Tetragonal Mg5PdIn2 from first principles

Mg5PdIn2 was derived from Pd3In (Pm-3m) by replacing 83.3% of the Pd by Mg in an ordered pattern.

Method
r2SCAN: meta-GGA DFT (VASP), gave the structure
PET-OMAD-S: machine-learned potential, relaxed for itself

Computing times, on virtual CPUs of a shared Intel Xeon server
Method | k-points | One run
r2SCAN (VASP) | 8×8×8 | 3.8 min on 2 CPUs
HSE06 (VASP) | 6×6×6 | 7.6 min on 16 CPUs
HSE12s (VASP) | 6×6×6 | 8.7 min on 16 CPUs
PET-OMAD-S | n/a | under 1 s on 1 CPU
One run is the wall time to compute the 8-atom cell from scratch, at fixed geometry with those k-points, plus any analysis of its bands, orbitals and charges, which differs between methods. HSE06 (VASP) takes its exact exchange from every second k-point along each axis. HSE12s (VASP) takes its exact exchange from every second k-point along each axis.

The density of states is a broadened average over interpolated bands, and can be 20% or more from the value at the Fermi level itself.

Structure
Tetragonal, I4/mmm (No. 139), with a = 6.156 Å, c = 8.490 Å
Mg 8f (1/4, 1/4, 1/4), 2b (0, 0, 1/2)
Pd 2a (0, 0, 0)
In 4c (0, 1/2, 0)

Properties
Property | r2SCAN | PET-OMAD-S
Formation energy (eV/atom) | −0.225 | −0.216
Volume per atom (Å³) | 20.11 | 19.85
Bulk modulus (GPa) | 59 | 54
Density of states within 0.4 eV of E_F (states/eV per atom) | 0.36 | n/a
Shear modulus (GPa) | 22 | 25
Debye temperature from elasticity (K) | 265 | 278

It has no band gap in r2SCAN. It has none in HSE06 or HSE12s either.

Stability
At 0 K, PBEsol in the program VASP finds no imaginary vibration at the zone centre.